Relaxed structures: NbS2

The amount of Br in NbS2 was varied, by putting it in place of one S atom in cells of 54, 24 and 6 atoms. In each cell the atoms and the lattice relaxed.

NbS2 (P63/mmc), relaxed in vdW-DF-cx (Quantum ESPRESSO):
{"group": "P6_3/mmc", "cell": {"a": 3.308, "c": 11.677}, "sites": [["Nb", "2b", 0, 0, 0.25], ["S", "4f", "1/3", "2/3", 0.1161]]}

Br substituting for S in NbS2 (P63/mmc), 2.78% Br, relaxed in r2SCAN+rVV10 (our DFT code):
{"group": "P3m1", "cell": {"a": 10.027, "c": 12.137}, "sites": [["Br", "1a", 0, 0, 0.1069], ["Nb", "3d", 0.221, 0.442, 0.2527], ["Nb", "3d", 0.2266, 0.4532, 0.748], ["Nb", "3d", 0.2296, 0.1148, 0.7481], ["Nb", "3d", 0.2352, 0.1176, 0.2531], ["Nb", "3d", 0.5572, 0.1144, 0.7493], ["Nb", "3d", 0.5603, 0.1205, 0.2527], ["S", "1a", 0, 0, 0.3681], ["S", "1b", "1/3", "2/3", 0.1257], ["S", "1b", "1/3", "2/3", 0.3796], ["S", "1c", "2/3", "1/3", 0.1196], ["S", "1c", "2/3", "1/3", 0.3853], ["S", "3d", 0.1076, 0.5538, 0.62], ["S", "3d", 0.1088, 0.5544, 0.8772], ["S", "3d", 0.1109, 0.2218, 0.6225], ["S", "3d", 0.1115, 0.223, 0.8731], ["S", "3d", 0.4446, 0.2223, 0.8789], ["S", "3d", 0.4455, 0.2228, 0.6193], ["S", "6e", 0.0003, 0.3352, 0.3807], ["S", "6e", 0.0004, 0.3362, 0.1244]]}

Br substituting for S in NbS2 (P63/mmc), 2.78% Br, relaxed in rVV10 (our DFT code):
{"group": "P3m1", "cell": {"a": 10.136, "c": 12.095}, "sites": [["Br", "1a", 0, 0, 0.1047], ["Nb", "3d", 0.2223, 0.4445, 0.2523], ["Nb", "3d", 0.2227, 0.4454, 0.7478], ["Nb", "3d", 0.2235, 0.1118, 0.7484], ["Nb", "3d", 0.2356, 0.1178, 0.2534], ["Nb", "3d", 0.5559, 0.1118, 0.7495], ["Nb", "3d", 0.559, 0.118, 0.2525], ["S", "1a", 0, 0, 0.3703], ["S", "1b", "1/3", "2/3", 0.1219], ["S", "1b", "1/3", "2/3", 0.3825], ["S", "1c", "2/3", "1/3", 0.1186], ["S", "1c", "2/3", "1/3", 0.3858], ["S", "3d", 0.1101, 0.555, 0.6186], ["S", "3d", 0.1109, 0.2217, 0.6184], ["S", "3d", 0.1113, 0.5557, 0.8786], ["S", "3d", 0.1116, 0.2232, 0.8774], ["S", "3d", 0.444, 0.222, 0.8797], ["S", "3d", 0.4449, 0.2224, 0.619], ["S", "6e", 0.0004, 0.3358, 0.1221], ["S", "6e", 0.0006, 0.335, 0.3828]]}

Br substituting for S in NbS2 (P63/mmc), 6.25% Br, relaxed in r2SCAN+rVV10 (our DFT code):
{"group": "P3m1", "cell": {"a": 6.69, "c": 12.19}, "sites": [["Br", "1a", 0, 0, 0.1102], ["Nb", "1b", "1/3", "2/3", 0.2562], ["Nb", "1b", "1/3", "2/3", 0.7461], ["Nb", "3d", 0.3453, 0.1726, 0.7473], ["Nb", "3d", 0.3526, 0.1763, 0.2552], ["S", "1a", 0, 0, 0.3717], ["S", "1c", "2/3", "1/3", 0.6163], ["S", "1c", "2/3", "1/3", 0.8793], ["S", "3d", 0.0014, 0.5007, 0.3842], ["S", "3d", 0.0026, 0.5013, 0.1261], ["S", "3d", 0.1651, 0.3303, 0.6211], ["S", "3d", 0.1662, 0.3324, 0.8727]]}

Br substituting for S in NbS2 (P63/mmc), 6.25% Br, relaxed in rVV10 (our DFT code):
{"group": "P3m1", "cell": {"a": 6.762, "c": 12.176}, "sites": [["Br", "1a", 0, 0, 0.1076], ["Nb", "1b", "1/3", "2/3", 0.256], ["Nb", "1b", "1/3", "2/3", 0.746], ["Nb", "3d", 0.3431, 0.1715, 0.7476], ["Nb", "3d", 0.3526, 0.1763, 0.2552], ["S", "1a", 0, 0, 0.373], ["S", "1c", "2/3", "1/3", 0.6154], ["S", "1c", "2/3", "1/3", 0.8808], ["S", "3d", 0.0014, 0.5007, 0.386], ["S", "3d", 0.0024, 0.5012, 0.1242], ["S", "3d", 0.1652, 0.3305, 0.6192], ["S", "3d", 0.1665, 0.333, 0.8749]]}

Br substituting for S in NbS2 (P63/mmc), 25% Br, relaxed in r2SCAN+rVV10 (our DFT code):
6
Lattice="3.3546 0 0 -1.6773 2.9051 0 0 0 12.3272" pbc="T T T"
Br 0 1.937 1.436
Nb 0 0 3.25
S 0 1.937 4.756
S 1.677 0.968 7.637
Nb 0 0 9.175
S 1.677 0.968 10.727

Br substituting for S in NbS2 (P63/mmc), 25% Br, relaxed in rVV10 (our DFT code):
6
Lattice="3.3956 0 0 -1.6978 2.9407 0 0 0 12.3351" pbc="T T T"
Br 0 1.96 1.41
Nb 0 0 3.257
S 0 1.96 4.779
S 1.698 0.98 7.625
Nb 0 0 9.181
S 1.698 0.98 10.753

Br substituting for S in NbS2 (P63/mmc), 25% Br, relaxed in vdW-DF-cx (Quantum ESPRESSO):
6
Lattice="3.3261 0 0 -1.6631 2.8805 0 0 0 12.1378" pbc="T T T"
Br 0 1.92 1.398
Nb 0 0 3.211
S 0 1.92 4.731
S 1.663 0.96 7.471
Nb 0 0 9.019
S 1.663 0.96 10.583
